Relaxed structures: Tl2ClBr

Films of Tl2ClBr with (11-20) faces were cut to different thicknesses. Each has the bulk's composition, and bare surfaces. Indices refer to the conventional cell of the ordered crystal (R-3m). On the cubic axes of the simpler crystal in which Cl and Br aren't told apart, (11-20) is of the type {110}. The in-plane lattice was held at the bulk's, and all atoms relaxed.

The (11-20) surface of Tl2ClBr (R-3m), 4.5 Å film, relaxed in PBEsol (GPAW):
8
Lattice="7.8641 -0.0004 0 -2.631 7.4269 0 0 0 15.2744" pbc="T T F"
Tl 1.251 1.928 6.483
Tl 3.983 5.498 6.483
Br 3.932 0 6.74
Cl -1.315 3.713 7.022
Cl 0 0 8.252
Br 2.617 3.713 8.535
Tl 5.298 1.785 8.792
Tl -0.065 5.642 8.792

The (11-20) surface of Tl2ClBr (R-3m), 6.8 Å film, relaxed in PBEsol (GPAW):
12
Lattice="7.8641 -0.0004 0 -2.631 7.4269 0 0 0 17.5488" pbc="T T F"
Br 3.932 0 6.47
Tl 1.138 1.888 6.605
Tl 4.095 5.539 6.605
Cl -1.315 3.713 6.669
Cl 0 0 8.774
Tl 5.24 1.78 8.774
Br 2.617 3.713 8.774
Tl -0.007 5.646 8.774
Tl 1.138 1.888 10.944
Cl -1.315 3.713 10.88
Tl 4.095 5.539 10.944
Br 3.932 0 11.079

The (11-20) surface of Tl2ClBr (R-3m), 9.1 Å film, relaxed in PBEsol (GPAW):
16
Lattice="7.8641 -0.0004 0 -2.631 7.4269 0 0 0 19.8232" pbc="T T F"
Tl 1.208 1.862 6.429
Tl 4.025 5.564 6.429
Br 3.932 0 6.731
Cl -1.315 3.713 6.835
Cl 0 0 8.356
Br 2.617 3.713 8.434
Tl 5.314 1.848 8.787
Tl -0.081 5.578 8.787
Tl 1.235 1.865 11.036
Tl 3.998 5.562 11.036
Br 3.932 0 11.389
Cl -1.315 3.713 11.467
Cl 0 0 12.988
Br 2.617 3.713 13.092
Tl 5.341 1.851 13.395
Tl -0.108 5.576 13.395
